Relaxed structures: PdRuSi2

Biaxial strain was applied to PdRuSi2 in the (001) plane. Positive strain is tensile. Indices refer to the conventional cell of the ordered crystal (P21/m). The atoms and the rest of the lattice relaxed, so that the only stress is the imposed one.

PdRuSi2 (P21/m), -1% biaxial strain in the (001) plane, relaxed in PBE (VASP):
{"group": "P2_1/m", "cell": {"a": 5.588, "b": 3.091, "c": 6.531, "beta": 90.5}, "sites": [["Pd", "2e", 0.003, 0.75, 0.2006], ["Ru", "2e", 0.4966, 0.25, 0.7023], ["Si", "2e", 0.1989, 0.75, 0.5561], ["Si", "2e", 0.3296, 0.25, 0.0537]]}

PdRuSi2 (P21/m), +1% biaxial strain in the (001) plane, relaxed in PBE (VASP):
{"group": "P2_1/m", "cell": {"a": 5.701, "b": 3.154, "c": 6.427, "beta": 90.43}, "sites": [["Pd", "2e", 0.0034, 0.75, 0.2005], ["Ru", "2e", 0.496, 0.25, 0.7009], ["Si", "2e", 0.1993, 0.75, 0.5591], ["Si", "2e", 0.3306, 0.25, 0.0554]]}

PdRuSi2 (P21/m), +2% biaxial strain in the (001) plane, relaxed in PBE (VASP):
{"group": "P2_1/m", "cell": {"a": 5.757, "b": 3.185, "c": 6.379, "beta": 90.41}, "sites": [["Pd", "2e", 0.0034, 0.75, 0.2007], ["Ru", "2e", 0.4959, 0.25, 0.7003], ["Si", "2e", 0.1998, 0.75, 0.5606], ["Si", "2e", 0.331, 0.25, 0.0563]]}

PdRuSi2 (P21/m), +2% biaxial strain in the (001) plane, other dimensions held, relaxed in PBE (VASP):
{"group": "P2_1/m", "cell": {"a": 5.757, "b": 3.185, "c": 6.478, "beta": 90.48}, "sites": [["Pd", "2e", 0.0019, 0.75, 0.2021], ["Ru", "2e", 0.4974, 0.25, 0.7016], ["Si", "2e", 0.2018, 0.75, 0.5601], ["Si", "2e", 0.3308, 0.25, 0.0556]]}
